Relaxed structures: Sc7CoCl12

In Sc7CoCl12, one Sc atom in 14 (next to 5 Cl and 1 Co) was replaced by Ca, Ti or Zr. All runs used one cell of 40 atoms, in which the atoms and the lattice relaxed.

Sc7CoCl12 (R-3), relaxed in HSE06:
{"group": "R-3", "cell": {"a": 13.301, "c": 9.295}, "sites": [["Cl", "18f", 0.0216, 0.5847, 0.6528], ["Cl", "18f", 0.0468, 0.168, 0.3394], ["Co", "3a", 0, 0, 0], ["Sc", "3b", 0, 0, 0.5], ["Sc", "18f", 0.0424, 0.1639, 0.8578]]}

Ca substituting for Sc (next to 5 Cl and 1 Co) in Sc7CoCl12 (R-3), 1 in 14, spin-polarized, relaxed in HSE06:
40
Lattice="6.628 -3.9128 6.1645 -6.7144 -3.9046 6.2639 0.0507 -7.7907 -6.197" pbc="T T T"
Cl -1.393 -9.259 -3.094
Cl 1.962 -8.386 -3.049
Cl -0.459 -5.921 -2.999
Sc 0.031 -7.901 -1.54
Cl -1.957 -7.454 -0.122
Cl 1.49 -6.504 -0.118
Cl -0.979 -3.515 -0.05
Cl 0.513 -9.798 0.027
Cl 4.079 -9.033 0.138
Cl -3.062 -10.787 0.26
Sc 4.773 -11.216 1.292
Sc 0.517 -1.895 1.299
Sc -5.294 -10.307 1.423
Ca -0.694 -5.667 1.602
Sc 1.93 -8.31 1.785
Sc -1.363 -9.219 1.867
Cl 2.632 -10.466 2.993
Cl -3.615 -8.761 3.032
Cl 0.99 -4.099 3.028
Co -0.008 -7.883 3.171
Cl 3.552 -6.794 3.165
Cl -0.954 -11.427 3.286
Cl -2.753 -5.122 3.401
Sc 1.307 -6.389 4.348
Sc 0.548 -9.768 4.503
Sc -1.975 -7.328 4.474
Sc 5.244 -5.234 4.8
Sc -0.538 -13.677 4.937
Sc -4.805 -4.382 4.965
Cl 3.03 -4.851 6.035
Cl -4.126 -6.584 6.148
Co -0.039 -15.583 6.236
Cl 0.962 -11.983 6.152
Cl -0.528 -5.867 6.231
Cl -1.443 -9.206 6.297
Cl 1.902 -8.315 6.257
Sc -0.03 -7.772 7.77
Cl -1.967 -7.205 9.246
Cl 0.412 -9.713 9.261
Cl 1.376 -6.385 9.288

Ca substituting for Sc (next to 5 Cl and 1 Co) in Sc7CoCl12 (R-3), 1 in 14, spin-polarized, relaxed in PBEsol:
40
Lattice="6.5066 -3.856 6.0426 -6.5947 -3.8303 6.1548 0.0669 -7.6511 -6.0762" pbc="T T T"
Cl -1.387 -9.133 -3.053
Cl 1.988 -8.239 -3.009
Cl -0.458 -5.768 -2.958
Sc 0.04 -7.757 -1.528
Cl -1.949 -7.328 -0.102
Cl 1.498 -6.358 -0.103
Cl -0.975 -3.455 -0.081
Co 6.563 -11.483 -0.026
Cl 0.527 -9.656 0.039
Cl 4.019 -8.87 0.101
Cl -2.981 -10.61 0.247
Sc 4.664 -11.016 1.305
Sc 0.506 -1.904 1.316
Sc -5.161 -10.098 1.449
Ca -0.661 -5.565 1.546
Sc 1.932 -8.191 1.709
Sc -1.332 -9.062 1.805
Cl 2.594 -10.307 2.969
Cl -3.537 -8.587 3.013
Cl 0.99 -4.032 2.991
Co 0.003 -7.75 3.12
Cl 3.496 -6.694 3.076
Cl -0.953 -11.228 3.212
Cl -2.68 -5.015 3.306
Sc 1.296 -6.279 4.309
Sc -1.958 -7.175 4.447
Sc 0.549 -9.624 4.461
Sc 5.113 -5.164 4.657
Sc -0.52 -13.402 4.808
Sc -4.697 -4.311 4.843
Cl 2.951 -4.765 5.936
Cl 0.973 -11.777 6.083
Cl 1.92 -8.169 6.125
Cl -4.048 -6.476 6.063
Cl -0.532 -5.722 6.105
Cl -1.435 -9.088 6.168
Sc -0.021 -7.636 7.627
Cl 0.423 -9.582 9.116
Cl -1.977 -7.071 9.087
Cl 1.374 -6.236 9.15

Ca substituting for Sc (next to 5 Cl and 1 Co) in Sc7CoCl12 (R-3), 1 in 14, spin-polarized, relaxed in r2SCAN:
40
Lattice="6.5854 -3.8922 6.1383 -6.6658 -3.8817 6.233 0.0497 -7.7306 -6.158" pbc="T T T"
Cl -1.401 -9.207 -3.078
Cl 1.972 -8.317 -3.037
Cl -0.469 -5.845 -2.99
Sc 0.027 -7.831 -1.527
Cl -1.971 -7.39 -0.095
Cl 1.492 -6.43 -0.091
Cl -0.985 -3.501 -0.066
Cl 0.514 -9.746 0.042
Cl 4.048 -8.957 0.121
Cl -3.026 -10.72 0.241
Sc 4.718 -11.132 1.318
Sc 0.516 -1.906 1.314
Sc -5.241 -10.218 1.441
Ca -0.675 -5.619 1.588
Sc -1.367 -9.168 1.847
Sc 1.928 -8.266 1.771
Cl 2.613 -10.418 3.01
Cl -3.599 -8.69 3.049
Cl 1.004 -4.072 3.033
Cl 3.549 -6.767 3.134
Co 0 -7.841 3.167
Cl -0.969 -11.361 3.259
Cl -2.713 -5.074 3.351
Sc 1.322 -6.344 4.355
Sc 0.546 -9.72 4.503
Sc -1.963 -7.269 4.472
Sc 5.19 -5.215 4.757
Sc -0.538 -13.564 4.901
Sc -4.756 -4.364 4.919
Cl 2.991 -4.819 6.028
Cl -4.088 -6.557 6.133
Co -0.038 -15.481 6.219
Cl 0.97 -11.901 6.158
Cl 1.926 -8.266 6.221
Cl -0.524 -5.804 6.193
Cl -1.443 -9.17 6.255
Sc -0.022 -7.726 7.736
Cl 0.426 -9.679 9.237
Cl -1.978 -7.161 9.214
Cl 1.386 -6.326 9.267

Ti substituting for Sc (next to 5 Cl and 1 Co) in Sc7CoCl12 (R-3), 1 in 14, spin-polarized, relaxed in HSE06:
40
Lattice="6.6606 -3.8237 6.1791 -6.638 -3.827 6.1519 -0.0141 -7.6512 -6.1652" pbc="T T T"
Cl -1.437 -9.019 -2.993
Cl 1.892 -8.175 -2.997
Cl -0.511 -5.695 -3.02
Sc -0.028 -7.592 -1.481
Cl 0.492 -9.578 -0.053
Cl -1.959 -7.084 -0.012
Cl 1.444 -6.223 -0.024
Co 0.006 -0.015 0.005
Cl -3.047 -10.536 0.124
Cl 4.03 -8.844 0.129
Cl -0.973 -3.608 0.142
Sc 4.755 -11 1.336
Sc -5.278 -10.093 1.314
Sc 0.522 -1.9 1.342
Ti -0.484 -5.842 1.735
Sc -1.38 -9.046 1.751
Sc 1.909 -8.14 1.75
Cl 2.611 -10.289 2.963
Cl -3.587 -8.588 2.965
Cl 0.937 -4.1 2.955
Co 0.004 -7.639 3.05
Cl -0.979 -11.225 3.195
Cl 3.595 -6.715 3.197
Cl -2.583 -5.006 3.191
Sc 0.525 -9.53 4.396
Sc -1.895 -7.135 4.373
Sc 1.373 -6.232 4.375
Sc -0.51 -13.433 4.846
Sc -4.728 -4.331 4.835
Sc 5.3 -5.248 4.871
Cl 0.988 -11.724 6.039
Cl -4.007 -6.474 6.04
Cl 3.062 -4.771 6.039
Cl -1.422 -9.037 6.203
Cl 1.935 -8.181 6.199
Cl -0.484 -5.71 6.204
Sc 0.016 -7.654 7.699
Cl 0.518 -9.594 9.177
Cl -1.903 -7.123 9.188
Cl 1.45 -6.262 9.183

Ti substituting for Sc (next to 5 Cl and 1 Co) in Sc7CoCl12 (R-3), 1 in 14, spin-polarized, relaxed in PBEsol:
40
Lattice="6.5817 -3.7873 5.9763 -6.5402 -3.7896 5.9301 -0.0228 -7.5211 -5.9183" pbc="T T T"
Cl -1.441 -8.882 -2.852
Cl 1.883 -8.027 -2.859
Cl -0.537 -5.54 -2.897
Sc -0.049 -7.396 -1.273
Cl 0.51 -9.521 -0.043
Cl -3.014 -10.395 0.077
Cl 3.993 -8.715 0.101
Cl -2.074 -6.95 0.078
Cl 1.528 -6.036 0.066
Cl -0.953 -3.552 0.088
Sc -5.183 -9.934 1.337
Sc 4.677 -10.822 1.381
Sc 0.503 -1.884 1.357
Sc -1.39 -8.955 1.647
Sc 1.915 -8.073 1.643
Ti -0.459 -5.786 1.585
Cl 2.567 -10.159 2.932
Cl -3.529 -8.482 2.935
Co 0.004 -7.527 2.926
Cl 0.893 -4.1 2.863
Cl -2.49 -4.971 2.984
Cl -0.96 -11.074 3.054
Cl 3.551 -6.651 3.056
Sc 0.514 -9.428 4.32
Sc -1.877 -7.03 4.293
Sc 1.388 -6.154 4.293
Sc -0.488 -13.215 4.631
Sc 5.21 -5.214 4.64
Sc -4.623 -4.307 4.572
Cl 0.986 -11.574 5.895
Cl -3.948 -6.378 5.874
Cl 3.037 -4.704 5.871
Cl -1.415 -8.95 6.015
Cl 1.953 -8.077 6.005
Cl -0.482 -5.618 6.018
Sc 0.03 -7.571 7.556
Cl 0.573 -9.608 8.867
Cl -1.986 -7.029 8.887
Cl 1.542 -6.114 8.875
Co 0.051 -7.588 11.876

Ti substituting for Sc (next to 5 Cl and 1 Co) in Sc7CoCl12 (R-3), 1 in 14, spin-polarized, relaxed in r2SCAN:
40
Lattice="6.6424 -3.8225 6.1218 -6.6038 -3.8224 6.0796 -0.0192 -7.5974 -6.0706" pbc="T T T"
Cl -0.531 -5.607 -2.961
Cl -1.449 -8.972 -2.928
Cl 1.899 -8.117 -2.934
Sc -0.044 -7.486 -1.35
Cl 0.505 -9.582 -0.031
Co 0.007 -0.012 0.005
Cl -3.033 -10.491 0.108
Cl 4.023 -8.799 0.13
Cl -2.052 -7.028 0.066
Cl 1.521 -6.128 0.052
Cl -0.966 -3.589 0.111
Sc 4.73 -10.942 1.399
Sc -5.243 -10.035 1.361
Sc 0.513 -1.896 1.377
Sc -1.391 -9.035 1.713
Sc 1.927 -8.138 1.71
Ti -0.46 -5.852 1.655
Cl 0.923 -4.126 2.926
Cl 2.593 -10.262 2.988
Cl -3.567 -8.555 2.99
Co 0.006 -7.601 2.999
Cl -0.976 -11.185 3.146
Cl 3.592 -6.71 3.143
Cl -2.531 -5.005 3.084
Sc 0.523 -9.514 4.382
Sc -1.893 -7.097 4.354
Sc 1.396 -6.209 4.356
Sc -0.497 -13.362 4.802
Sc 5.275 -5.253 4.808
Sc -4.688 -4.33 4.75
Cl 0.995 -11.674 6.031
Cl -3.979 -6.448 6.006
Cl 3.052 -4.754 6.007
Cl -1.428 -9.026 6.127
Cl 1.964 -8.157 6.121
Cl -0.482 -5.669 6.13
Sc 0.027 -7.635 7.633
Cl 0.549 -9.602 9.085
Cl -1.917 -7.114 9.104
Cl 1.483 -6.231 9.095

Zr substituting for Sc (next to 5 Cl and 1 Co) in Sc7CoCl12 (R-3), 1 in 14, spin-polarized, relaxed in HSE06:
40
Lattice="6.6824 -3.8816 6.1631 -6.6572 -3.8767 6.1384 -0.0083 -7.6776 -6.0996" pbc="T T T"
Co -0.008 -7.671 -6.095
Cl -1.449 -9.072 -2.981
Cl 1.918 -8.203 -2.976
Cl -0.522 -5.686 -2.976
Sc -0.037 -7.589 -1.353
Cl 0.504 -9.694 0.008
Cl -2.11 -7.188 0.067
Cl 1.593 -6.245 0.072
Cl -0.937 -3.584 0.09
Cl -3.069 -10.608 0.167
Cl 4.038 -8.938 0.177
Sc 4.789 -11.082 1.413
Sc -5.305 -10.164 1.393
Sc 0.513 -1.856 1.371
Zr -0.481 -5.912 1.647
Sc -1.378 -9.161 1.761
Sc 1.927 -8.257 1.754
Cl 2.615 -10.373 3.018
Cl -3.567 -8.686 3.022
Cl 0.945 -4.164 2.967
Co 0.009 -7.719 3.053
Cl -2.563 -5.103 3.14
Cl -0.963 -11.314 3.223
Cl 3.598 -6.79 3.198
Sc 0.53 -9.619 4.417
Sc -1.895 -7.226 4.396
Sc 1.4 -6.323 4.394
Sc -4.763 -4.356 4.832
Sc -0.511 -13.543 4.895
Sc 5.318 -5.277 4.85
Cl -4.012 -6.5 6.015
Cl 3.076 -4.839 6.023
Cl 0.967 -11.824 6.08
Cl -1.419 -9.119 6.204
Cl 1.948 -8.26 6.198
Cl -0.478 -5.785 6.189
Sc 0.022 -7.728 7.703
Cl 0.53 -9.679 9.151
Cl -1.912 -7.204 9.163
Cl 1.461 -6.338 9.167

Zr substituting for Sc (next to 5 Cl and 1 Co) in Sc7CoCl12 (R-3), 1 in 14, spin-polarized, relaxed in PBEsol:
40
Lattice="6.5844 -3.8187 5.9761 -6.5633 -3.8199 5.9523 -0.0116 -7.5656 -5.9186" pbc="T T T"
Cl -1.436 -8.952 -2.872
Cl 1.903 -8.075 -2.869
Cl -0.53 -5.594 -2.878
Sc -0.039 -7.476 -1.269
Cl 0.516 -9.607 -0.031
Cl -2.138 -7.09 0.024
Cl 1.612 -6.119 0.024
Cl -0.957 -3.523 0.045
Cl -3.028 -10.483 0.11
Cl 4.002 -8.784 0.118
Sc 4.685 -10.893 1.389
Sc -5.2 -10 1.368
Sc 0.506 -1.869 1.354
Zr -0.484 -5.78 1.544
Sc -1.389 -9.037 1.662
Sc 1.921 -8.145 1.657
Cl 2.57 -10.231 2.945
Cl -3.535 -8.543 2.945
Cl 0.951 -4.082 2.898
Co 0.006 -7.61 2.959
Cl -2.54 -5.005 3.024
Cl -0.959 -11.149 3.084
Cl 3.551 -6.691 3.063
Sc 0.517 -9.496 4.344
Sc -1.887 -7.102 4.317
Sc 1.391 -6.215 4.313
Sc 5.198 -5.206 4.623
Sc -4.659 -4.325 4.602
Sc -0.501 -13.299 4.66
Cl 0.964 -11.658 5.931
Cl -3.983 -6.418 5.88
Cl 3.033 -4.74 5.881
Cl -1.419 -9.006 6.04
Cl 1.948 -8.131 6.033
Cl -0.492 -5.669 6.029
Sc 0.019 -7.612 7.578
Cl 0.546 -9.653 8.889
Cl -2.005 -7.063 8.901
Cl 1.525 -6.158 8.905
Co 0.023 -7.634 11.901

Zr substituting for Sc (next to 5 Cl and 1 Co) in Sc7CoCl12 (R-3), 1 in 14, spin-polarized, relaxed in r2SCAN:
40
Lattice="6.6476 -3.8565 6.1238 -6.6256 -3.856 6.0999 -0.0105 -7.6373 -6.0641" pbc="T T T"
Co -0.009 -7.632 -6.057
Cl -1.452 -9.039 -2.946
Cl 1.923 -8.159 -2.942
Cl -0.53 -5.646 -2.944
Sc -0.04 -7.547 -1.332
Cl 0.509 -9.666 -0.013
Cl -2.135 -7.154 0.035
Cl 1.613 -6.195 0.037
Cl -3.048 -10.575 0.141
Cl -0.964 -3.564 0.07
Cl 4.031 -8.868 0.151
Sc 4.741 -11.011 1.419
Sc -5.262 -10.098 1.399
Sc 0.515 -1.873 1.381
Zr -0.484 -5.859 1.611
Sc -1.391 -9.122 1.73
Sc 1.934 -8.216 1.724
Cl 2.596 -10.334 3.01
Cl -3.571 -8.622 3.01
Co 0.007 -7.678 3.028
Cl 0.967 -4.122 2.958
Cl -2.566 -5.049 3.11
Cl -0.976 -11.261 3.178
Cl 3.595 -6.757 3.156
Sc 0.524 -9.583 4.407
Sc -1.903 -7.173 4.384
Sc 1.404 -6.275 4.381
Sc -0.51 -13.447 4.838
Sc 5.269 -5.251 4.795
Sc -4.722 -4.349 4.777
Cl -4.009 -6.484 6.014
Cl 3.052 -4.794 6.017
Cl 0.973 -11.758 6.07
Cl 1.963 -8.215 6.149
Cl -0.489 -5.724 6.144
Cl -1.432 -9.086 6.156
Sc 0.02 -7.683 7.655
Cl 0.53 -9.652 9.106
Cl -1.932 -7.157 9.118
Cl 1.469 -6.281 9.123
